Trigonal Cd2PI from first principles

The starting structure is that of CdTe (F-43m), with Te replaced by equal parts of P and I in one ordered arrangement.

We optimised the atoms and lattice with plane-wave PBEsol in Quantum ESPRESSO, keeping the symmetry. We then ran r2SCAN (VASP) and PBE (VASP) on the result. For comparison we relaxed it with the machine-learned potential PET-MAD-S 1.6.

Computing times, on virtual CPUs of a shared server
Method | k-points | One run
PBEsol (Quantum ESPRESSO) | 8×8×8 | 4 min on 2 CPUs
PBE (VASP) | 8×8×8 | not given
r2SCAN (VASP) | 8×8×8 | not given
PET-MAD-S 1.6 | n/a | under 1 s on 1 CPU
One run is the wall time to compute the 4-atom cell from scratch, at fixed geometry with those k-points, plus any analysis of its bands, orbitals and charges, which differs between methods.

Spin-orbit coupling is left out of the properties listed below, though the crystal holds I. The formation energy's elemental references include the I2 molecule and orthorhombic P.

The crystal is trigonal (R3m). Its primitive cell in JSON:
{"lattice_angstrom": [[-4.3503, 0.0, 0.0], [2.1752, -3.7675, 0.0], [2.1752, 1.2558, 7.5526]], "species": ["P", "Cd", "Cd", "I"], "fractional": [[0.7355, 0.8677, 0.6032], [0.9509, 0.9755, 0.9264], [0.0571, 0.5285, 0.5856], [0.7565, 0.3783, 0.1348]]}

Property | Method and value
Band gap (eV) | PBEsol gives 0.03, r2SCAN gives 0.46, PBE gives 0.14
Formation energy (eV/atom) | PBEsol gives −0.259, PET-MAD-S 1.6 gives −0.386
Volume per atom (Å³) | PBEsol gives 30.95, PET-MAD-S 1.6 gives 31.75
Bulk modulus (GPa) | PBEsol gives 28, PET-MAD-S 1.6 gives 27
Harmonic-mean electron mass (m_e) | r2SCAN gives 0.112
Harmonic-mean hole mass (m_e) | r2SCAN gives 0.18

The PBEsol gap is so narrow that the bands may be crossed or inverted.

At 0 K, PBEsol finds no imaginary vibration at the zone centre.